Computed properties of MoAlCu4 (C2)

MoAlCu4 was built from WAl5 (R32) by replacing W by Mo, then replacing 80% of the Al by Cu in an ordered pattern.

Our DFT code relaxed the cell in PBEsol, with our DFT code's soft PAW datasets, plane waves to 420 eV, Gaussian smearing of 0.1 eV. A copy was also relaxed with the hybrid HSE06 (our DFT code) and the machine-learned potential PET-OMat-S.

Computing times, on virtual CPUs of a shared AMD EPYC server
Method | k-points | One run
PBEsol (our DFT code) | 9×9×9 | 3.4 min on 1 CPU
r2SCAN (VASP) | 9×9×9 | not given
v2-sregTM (VASP) | 9×9×9 | not given
HSE06 (our DFT code) | 7×7×7 | 2.3 min on 8 CPUs
PET-OMat-S | n/a | 1.2 s on 1 CPU
One run is the wall time to compute the 6-atom cell from scratch, at fixed geometry with those k-points, plus any analysis of its bands, orbitals and charges, which differs between methods.

HSE06 tends to make a metal's bands too wide and its moments too large, so a GGA is often nearer to measurement. The density of states is a broadened average over interpolated bands, and can be 20% or more from the value at the Fermi level itself. The spins were started parallel, and another order may lie lower.

Formation energy (eV/atom): PBEsol gives 0.144, PET-OMat-S gives 0.139
Spin moment per atom (μB): PBEsol gives 0.04, HSE06 gives 0.17
Volume per atom (Å³): PBEsol gives 12.67, PET-OMat-S gives 13.16
Bulk modulus (GPa): PET-OMat-S gives 145
Density of states within 0.4 eV of E_F (states/eV per atom): PBEsol gives 0.69, HSE06 gives 0.33

It has no band gap in PBEsol, and the states at the Fermi level are mainly Mo d and Cu d. It has none in HSE06 either. The hybrid HISS in our DFT code has no result, as it relaxes the crystal to another structure. The force field EAM has no result, as it relaxes the crystal to another structure.

At 0 K, PET-OMat-S finds no imaginary vibration in a supercell of 48 atoms. In PBEsol it is unstable against its elements.

data_MoAlCu4
_symmetry_space_group_name_H-M 'C2'
_symmetry_Int_Tables_number 5
_cell_length_a 7.793
_cell_length_b 4.463
_cell_length_c 5.042
_cell_angle_alpha 90
_cell_angle_beta 119.86
_cell_angle_gamma 90
loop_
_atom_site_label
_atom_site_fract_x
_atom_site_fract_y
_atom_site_fract_z
Cu1 0.3369 0.9989 0.0067
Cu2 0.167 0.3357 0.4994
Al1 0 0.8341 0.5
Mo1 0 0.9969 0